Relaxed structures: Ga3AlAs4

One point defect at a time was put into Ga3AlAs4: Al vacancy (site 2 of 2); Ga vacancy (site 5 of 6); Al-on-As antisite (site 6 of 8). The perfect cell has 32 atoms. Its lattice was held, and the atoms relaxed.

A neutral Al vacancy (site 2 of 2) in Ga3AlAs4 (Pm), 32-atom cell, relaxed in PBEsol (GPAW):
31
Lattice="-6.9395 4.0153 0 6.9395 4.0153 0 0.0009 -4.0153 -13.2062" pbc="T T T"
Ga 2.31 0 -13.166
Ga -1.156 -2 -13.099
Ga -4.614 0 -13.117
Ga -1.156 2 -13.099
As 2.312 0 -10.7
As -1.265 -1.832 -10.639
As -4.426 0 -10.645
As -1.265 1.832 -10.639
Ga 1.122 -2.048 -9.947
Al 4.672 0 -9.945
Ga 1.122 2.048 -9.947
As -2.311 0 -7.72
As -5.784 1.998 -7.451
As 1.155 2.017 -7.451
As -2.302 4.015 -7.456
Al 2.312 0 -6.652
Ga -1.194 1.941 -6.666
Ga 5.746 2.074 -6.666
Al 2.382 4.015 -6.672
As -1.158 1.993 -4.157
As -4.628 4.015 -4.157
As 2.33 4.015 -4.162
As -1.158 6.037 -4.157
Ga 1.161 2.01 -3.295
Ga -2.308 4.015 -3.312
Ga 4.628 4.015 -3.265
Ga 1.161 6.02 -3.295
As 1.153 2.002 -0.804
As -2.305 4.015 -0.832
As 4.637 4.015 -0.787
As 1.153 6.029 -0.804

A neutral Ga vacancy (site 5 of 6) in Ga3AlAs4 (Pm), 32-atom cell, relaxed in PBEsol (GPAW):
31
Lattice="-6.9395 4.0153 0 6.9395 4.0153 0 0.0009 -4.0153 -13.2062" pbc="T T T"
As -1.15 -2.008 -11.018
As -1.171 2.008 -10.751
As -4.615 0.013 -10.75
As 2.325 -0.013 -10.75
Ga 1.076 -2.008 -9.954
Al -2.267 -0.067 -9.969
Al 4.672 0.067 -9.969
Ga 1.157 2.008 -9.95
As -2.305 -0.016 -7.464
As 1.163 2.008 -7.452
As -2.305 4.031 -7.464
As -5.788 2.008 -7.444
Al 2.316 0.001 -6.61
Ga -1.159 2.008 -6.617
Ga 5.786 2.008 -6.567
Al 2.316 4.014 -6.61
As -1.162 2.008 -4.134
As -4.624 4.022 -4.117
As 2.316 4.009 -4.117
As -1.165 6.023 -4.086
Ga 1.164 6.023 -3.262
Ga 1.151 2.008 -3.209
Ga -2.316 4.007 -3.202
Ga 4.624 4.023 -3.202
As 1.162 6.023 -0.794
As 0.932 2.008 -0.737
As -2.214 3.842 -0.735
As 4.726 4.188 -0.735
Ga 2.331 3.964 -0.04
Ga -4.608 4.067 -0.04
Ga -1.203 6.023 -0.041

A neutral Al-on-As antisite (site 6 of 8) in Ga3AlAs4 (Pm), 32-atom cell, relaxed in PBEsol (GPAW):
32
Lattice="-6.9395 4.0153 0 6.9395 4.0153 0 0.0009 -4.0153 -13.2062" pbc="T T T"
Ga -4.65 0 -13.202
Ga 2.321 0 -13.192
As -1.162 -2.026 -10.78
As -4.654 0 -10.758
As -1.162 2.026 -10.78
As 2.318 0 -10.722
Al -2.318 0 -10.031
Ga 1.139 -2.009 -9.923
Al 4.638 0 -9.911
Ga 1.139 2.009 -9.923
Al -2.302 0 -7.533
As -5.786 2.023 -7.445
As 1.153 1.992 -7.445
As -2.289 4.015 -7.435
Al 2.335 0 -6.611
Al 2.223 4.015 -6.554
Ga -1.155 2.007 -6.523
Ga 5.784 2.008 -6.523
As -1.132 2.04 -4.083
As -4.618 4.015 -4.142
As 2.302 4.015 -4.12
As -1.132 5.991 -4.083
Ga 1.183 2 -3.274
Ga 4.64 4.015 -3.327
Ga 1.183 6.03 -3.274
Ga -2.327 4.015 -3.241
As 4.616 4.015 -0.865
As 1.171 2.013 -0.826
As -2.322 4.015 -0.789
As 1.171 6.018 -0.826
Ga -1.148 1.985 -0.029
Ga -1.148 6.046 -0.029
